Orthorhombic ScRhPtAu from first principles

The starting structure is a calculated one from the Alexandria database (agm005181810).

How was it computed?
Structure relaxed by r2SCAN in our DFT code. Relaxed separately: PBEsol (our DFT code).

Computing times, on virtual CPUs of a shared AMD EPYC server
Method | k-points | One run
r2SCAN (our DFT code) | 10×10×10 | 67 s on 1 CPU
PBEsol (our DFT code) | 10×10×10 | 38 s on 1 CPU
r2SCAN-L (VASP) | 10×10×10 | not given
r2SCAN+SOC (our DFT code) | 10×10×10 | 78 s on 2 CPUs
HSE06 (our DFT code) | 8×8×8 | 1.7 min on 4 CPUs
HSEsol (our DFT code) | 8×8×8 | 99 s on 4 CPUs
PBEsol+DMFT (w2dynamics) | 10×10×10 | not given
One run is the wall time to compute the 4-atom cell from scratch, at fixed geometry with those k-points, plus any analysis of its bands, orbitals and charges, which differs between methods. DMFT's k-points and times are for primitive cells, which can have fewer atoms, and one run covers its bands and all the iterations of its loop.

The plasma energy is the unscreened one, from the bands' slopes on the Fermi surface, which was sampled on a fine grid of its own, and not on the k-mesh. It is not the plasmon's energy, which is shifted by transitions between bands. Among metals that have been measured, Drude fits to optical data mostly come within 10% of such values for simple and noble metals. They are up to about 40% lower for transition metals and their compounds, and lower still for strongly correlated ones. The mean over directions is a root mean square. Spin-orbit coupling can matter with Au and Pt: in tests on metals with 5d elements, it lowered the plasma energy by 5% typically and 17% at most. The resistivity is only the part that phonons cause in a perfect, ordered crystal, by the Boltzmann equation with harmonic phonons and no thermal expansion. In tests, half of 74 compounds measured 1.1 to 2 times r2SCAN's value, or 1.2 to 2.1 times PBEsol's, in part from their defects. A quarter measured more, carbides often several times as much, and a few about a third less than was computed. Spin-orbit coupling is left out, and can matter with Au or Pt: in tests with Ta, W, Re, Ir and Pt, leaving it out put the resistivity 4 to 36% low. The mean over directions is the inverse of the mean conductivity, and is near a polycrystal's value.

Where are the atoms?
data_ScRhPtAu
_symmetry_space_group_name_H-M 'Pmmm'
_symmetry_Int_Tables_number 47
_cell_length_a 3.894
_cell_length_b 4.032
_cell_length_c 4.068
_cell_angle_alpha 90
_cell_angle_beta 90
_cell_angle_gamma 90
loop_
_atom_site_label
_atom_site_fract_x
_atom_site_fract_y
_atom_site_fract_z
Sc1 0 0 0
Rh1 0.5 0.5 0
Pt1 0.5 0 0.5
Au1 0 0.5 0.5

What does the calculation predict?
Formation energy (eV/atom): r2SCAN gives −0.851, PBEsol gives −0.807
Volume per atom (Å³): r2SCAN gives 15.97, PBEsol gives 15.62
Resistivity from phonons at 300 K (mean over directions), in μΩ cm: r2SCAN gives 21.3, PBEsol gives 22.3
Drude plasma energy (mean over directions), in eV: r2SCAN gives 4.34, PBEsol gives 4.23

It has no band gap in r2SCAN, and the states at the Fermi level are mainly Rh d and Pt d. It has none in HSE06 or HSEsol either. Dynamical mean-field theory (PBEsol+DMFT in w2dynamics; U = 4.5 eV and J = 0.67 eV on Rh d) describes the paramagnet at 600 K. Such results depend on U and J. The paramagnet is a Fermi liquid. It has a mass enhancement of 1.1 and no large unscreened d moment.

What is known of its stability?
At 0 K, r2SCAN finds no imaginary vibration in a supercell of 108 atoms.